Relaxed structures: Na2TaNbO6

One point defect at a time was put into Na2TaNbO6: Nb vacancy; Na-on-Nb antisite. The perfect cell has 40 atoms. Its lattice was held, and the atoms relaxed.

A neutral Nb vacancy in Na2TaNbO6 (R-3), 40-atom cell, spin-polarized, relaxed in PBE (VASP):
{"group": "R-3", "cell": {"a": 11.093, "c": 13.719}, "sites": [["Na", "6c", 0, 0, 0.22], ["Na", "18f", 0.0229, 0.51, 0.7418], ["Nb", "9e", 0, 0.5, 0], ["O", "18f", 0.0053, 0.7792, 0.7436], ["O", "18f", 0.0084, 0.7287, 0.2429], ["O", "18f", 0.0487, 0.8818, 0.416], ["O", "18f", 0.0708, 0.1724, 0.9161], ["Ta", "3b", 0, 0, 0.5], ["Ta", "9d", 0, 0.5, 0.5]]}

A neutral Na-on-Nb antisite in Na2TaNbO6 (R-3), 40-atom cell, spin-polarized, relaxed in PBE (VASP):
{"group": "R-3", "cell": {"a": 11.093, "c": 13.719}, "sites": [["Na", "3a", 0, 0, 0], ["Na", "6c", 0, 0, 0.2227], ["Na", "18f", 0.0023, 0.5036, 0.2568], ["Nb", "9e", 0, 0.5, 0], ["O", "18f", 0.0057, 0.2199, 0.2468], ["O", "18f", 0.0058, 0.2849, 0.7429], ["O", "18f", 0.0417, 0.1767, 0.9104], ["O", "18f", 0.0596, 0.891, 0.4181], ["Ta", "3b", 0, 0, 0.5], ["Ta", "9d", 0, 0.5, 0.5]]}
